Relaxed structures: TiSi

Films of TiSi with (010) faces were cut to different thicknesses. Each has the bulk's composition, and bare surfaces. The in-plane lattice was held at the bulk's, and all atoms relaxed.

The (010) surface of TiSi (Cmmm), 12.3 Å film, relaxed in PBEsol (Quantum ESPRESSO):
12
Lattice="3.631 0 0 0 3.7857 0 0 0 23.2569" pbc="T T F"
Ti 1.816 0 6.42
Si 0 1.893 6.534
Ti 0 0 8.483
Si 1.816 1.893 8.472
Ti 1.816 0 10.57
Si 0 1.893 10.625
Si 1.816 1.893 12.632
Ti 0 0 12.687
Ti 1.816 0 14.773
Si 0 1.893 14.785
Si 1.816 1.893 16.723
Ti 0 0 16.837

The (010) surface of TiSi (Cmmm), 16.4 Å film, relaxed in PBEsol (Quantum ESPRESSO):
16
Lattice="3.631 0 0 0 3.7857 0 0 0 27.3597" pbc="T T F"
Ti 1.816 0 6.475
Si 0 1.893 6.581
Ti 0 0 8.522
Si 1.816 1.893 8.511
Ti 1.816 0 10.585
Si 0 1.893 10.608
Si 1.816 1.893 12.633
Ti 0 0 12.65
Ti 1.816 0 14.709
Si 0 1.893 14.726
Ti 0 0 16.775
Si 1.816 1.893 16.752
Ti 1.816 0 18.838
Si 0 1.893 18.848
Si 1.816 1.893 20.779
Ti 0 0 20.885
